Mg2In3GaO8 (R-3m)

This crystal was derived from ZnGa2O4 (Fd-3m) by replacing Zn by Mg, then replacing 75% of the Ga by In in an ordered pattern.

How was it computed?
Structure relaxed by PBE in the program VASP. Also run on that structure: the hybrid HSE06@PBE (GPAW). Relaxed separately: the machine-learned potential SevenNet-l3i5.

Computing times, on virtual CPUs of a shared server
Method | k-points | One run
PBE (VASP) | 5×5×5 | not given
HSE06@PBE (GPAW) | 3×3×3 | 4.3 min on 4 CPUs
SevenNet-l3i5 | n/a | 1.1 s on 1 CPU
One run is the wall time to compute the 14-atom cell from scratch, at fixed geometry with those k-points, plus any analysis of its bands, orbitals and charges, which differs between methods.

What does the calculation predict?
Property | Method and value
Band gap (eV) | PBE gives 1.88, HSE06@PBE gives 3.32
Formation energy (eV/atom) | PBE gives −1.925, SevenNet-l3i5 gives −1.919
Volume per atom (Å³) | PBE gives 12.64, SevenNet-l3i5 gives 12.67
Bulk modulus (GPa) | SevenNet-l3i5 gives 137
Harmonic-mean electron mass (m_e) | PBE gives 0.252
Harmonic-mean hole mass (m_e) | PBE gives 1.41

In PBE the gap is direct; the valence edge is mainly O p.

What is known of its stability?
At 0 K, SevenNet-l3i5 finds no imaginary vibration at the zone centre. Its PBE energy of mixing from MgGa2O4 and MgIn2O4 in the Fd-3m structure is +23 meV/atom.

Where are the atoms?
Trigonal, R-3m (No. 166, hexagonal axes), with a = 6.327 Å, c = 15.316 Å
O 18h (0.1536, 0.3071, 0.0797), 6c (0, 0, 0.2437)
Mg 6c (0, 0, 0.3732)
In 9d (0, 1/2, 1/2)
Ga 3a (0, 0, 0)

Mg has 4 O at 1.98 to 2.06 Å; In has 6 O at 2.17 to 2.21 Å; Ga has 6 O at 2.08 Å.